Relaxed structures: TlBiMo2O6

In TlBiMo2O6, every Mo atom was replaced by Cr or W. Each began in the structure of TlBiMo2O6, and the atoms and the lattice relaxed within its symmetry.

TlBiMo2O6 (Pmm2), unstable to distortion according to a learned potential, relaxed in r2SCAN (VASP):
{"group": "Pmm2", "cell": {"a": 4.164, "b": 8.078, "c": 3.914}, "sites": [["Bi", "1c", 0.5, 0, 0.0068], ["Mo", "2g", 0, 0.2623, 0.3631], ["O", "1a", 0, 0, 0.3024], ["O", "1b", 0, 0.5, 0.3611], ["O", "2g", 0, 0.2513, 0.857], ["O", "2h", 0.5, 0.2197, 0.3446], ["Tl", "1d", 0.5, 0.5, 0.8571]]}

TlBiMo2O6 (Pmm2), unstable to distortion according to a learned potential, relaxed in PBEsol (VASP):
{"group": "Pmm2", "cell": {"a": 4.107, "b": 8.02, "c": 3.907}, "sites": [["Bi", "1c", 0.5, 0, 0.9953], ["Mo", "2g", 0, 0.2613, 0.3636], ["O", "1a", 0, 0, 0.307], ["O", "1b", 0, 0.5, 0.3632], ["O", "2g", 0, 0.2486, 0.8587], ["O", "2h", 0.5, 0.2214, 0.3447], ["Tl", "1d", 0.5, 0.5, 0.8574]]}

TlBiCr2O6 (Pmm2), spin-polarized, relaxed in PBEsol (VASP):
{"group": "Pmm2", "cell": {"a": 3.562, "b": 7.512, "c": 4.757}, "sites": [["Bi", "1c", 0.5, 0, 0.9897], ["Cr", "2g", 0, 0.2557, 0.4269], ["O", "1a", 0, 0, 0.2958], ["O", "1b", 0, 0.5, 0.4323], ["O", "2g", 0, 0.2075, 0.7841], ["O", "2h", 0.5, 0.2423, 0.3027], ["Tl", "1d", 0.5, 0.5, 0.9116]]}

TlBiW2O6 (Pmm2), unstable to distortion according to a learned potential, relaxed in PBEsol (VASP):
{"group": "Pmm2", "cell": {"a": 4.081, "b": 8.031, "c": 3.941}, "sites": [["Bi", "1c", 0.5, 0, 0.9789], ["O", "1a", 0, 0, 0.3155], ["O", "1b", 0, 0.5, 0.3649], ["O", "2g", 0, 0.2448, 0.8611], ["O", "2h", 0.5, 0.2256, 0.3455], ["Tl", "1d", 0.5, 0.5, 0.8561], ["W", "2g", 0, 0.2592, 0.3641]]}

TlBiCr2O6 (Pmm2), held on the lattice of TlBiMo2O6, spin-polarized, relaxed in r2SCAN (VASP):
{"group": "Pmm2", "cell": {"a": 4.164, "b": 8.076, "c": 3.915}, "sites": [["Bi", "1c", 0.5, 0, 0.0089], ["Cr", "2g", 0, 0.2559, 0.3769], ["O", "1a", 0, 0, 0.298], ["O", "1b", 0, 0.5, 0.3449], ["O", "2g", 0, 0.2467, 0.8396], ["O", "2h", 0.5, 0.2243, 0.339], ["Tl", "1d", 0.5, 0.5, 0.8941]]}

TlBiCr2O6 (Pmm2), held on the lattice of TlBiMo2O6, spin-polarized, relaxed in PBEsol (VASP):
{"group": "Pmm2", "cell": {"a": 4.107, "b": 8.022, "c": 3.908}, "sites": [["Bi", "1c", 0.5, 0, 0.0011], ["Cr", "2g", 0, 0.2585, 0.3869], ["O", "1a", 0, 0, 0.2973], ["O", "1b", 0, 0.5, 0.3503], ["O", "2g", 0, 0.2431, 0.8336], ["O", "2h", 0.5, 0.225, 0.3399], ["Tl", "1d", 0.5, 0.5, 0.8873]]}
